Relaxed structures: O2ClF

In O2ClF, every Cl atom was replaced by Br or I. Each began in the structure of O2ClF, and the atoms and the lattice relaxed within its symmetry.

O2ClF (Cc), relaxed in rev-vdW-DF2 (VASP) (doubtful: two programs disagree under rev-vdW-DF2):
{"group": "Cc", "cell": {"a": 8.753, "b": 4.974, "c": 6.527, "beta": 117.56}, "sites": [["Cl", "4a", 0.4989, 0.2606, 0.5036], ["F", "4a", 0.1332, 0.4003, 0.898], ["O", "4a", 0.3461, 0.0965, 0.4005], ["O", "4a", 0.4795, 0.4754, 0.9036]]}

O2ClF (Cc), relaxed in r2SCAN+D3(BJ) (VASP) (doubtful: two programs disagree under rev-vdW-DF2):
{"group": "Cc", "cell": {"a": 8.618, "b": 4.936, "c": 6.457, "beta": 117.39}, "sites": [["Cl", "4a", 0.4989, 0.2598, 0.5034], ["F", "4a", 0.1329, 0.3978, 0.8998], ["O", "4a", 0.3463, 0.0958, 0.3993], ["O", "4a", 0.4795, 0.4775, 0.9032]]}

O2ClF (Cc), relaxed in PBEsol+D3 (SIESTA):
{"group": "Cc", "cell": {"a": 8.549, "b": 4.879, "c": 6.216, "beta": 118.32}, "sites": [["Cl", "4a", 0.4995, 0.259, 0.5081], ["F", "4a", 0.1387, 0.3971, 0.8958], ["O", "4a", 0.3406, 0.0858, 0.3939], ["O", "4a", 0.4789, 0.4632, 0.9079]]}

O2BrF (Cc), relaxed in PBEsol+D3 (SIESTA):
{"group": "Cc", "cell": {"a": 8.872, "b": 4.993, "c": 6.084, "beta": 119.64}, "sites": [["Br", "4a", 0.0102, 0.236, 0.03], ["F", "4a", 0.1409, 0.3961, 0.8859], ["O", "4a", 0.333, 0.0794, 0.3932], ["O", "4a", 0.4736, 0.4357, 0.8966]]}

O2IF (Cc), relaxed in HSE06+D3 (VASP) (doubtful: two programs disagree under rev-vdW-DF2):
{"group": "Cc", "cell": {"a": 8.254, "b": 5.844, "c": 5.57, "beta": 105.34}, "sites": [["F", "4a", 0.1084, 0.3802, 0.8023], ["I", "4a", 0.0357, 0.2131, 0.0581], ["O", "4a", 0.3428, 0.1497, 0.4988], ["O", "4a", 0.4708, 0.4735, 0.8465]]}

O2IF (Cc), relaxed in rev-vdW-DF2 (VASP) (doubtful: two programs disagree under rev-vdW-DF2):
{"group": "Cc", "cell": {"a": 8.348, "b": 5.513, "c": 5.711, "beta": 108.59}, "sites": [["F", "4a", 0.1213, 0.3859, 0.8113], ["I", "4a", 0.0357, 0.218, 0.0675], ["O", "4a", 0.3396, 0.1254, 0.4777], ["O", "4a", 0.4611, 0.4547, 0.8492]]}

O2IF (Cc), relaxed in r2SCAN+D3(BJ) (VASP) (doubtful: two programs disagree under rev-vdW-DF2):
{"group": "Cc", "cell": {"a": 8.012, "b": 5.653, "c": 5.587, "beta": 104.69}, "sites": [["F", "4a", 0.1142, 0.3776, 0.7934], ["I", "4a", 0.0391, 0.2146, 0.0622], ["O", "4a", 0.3408, 0.1368, 0.4999], ["O", "4a", 0.4636, 0.4641, 0.8502]]}
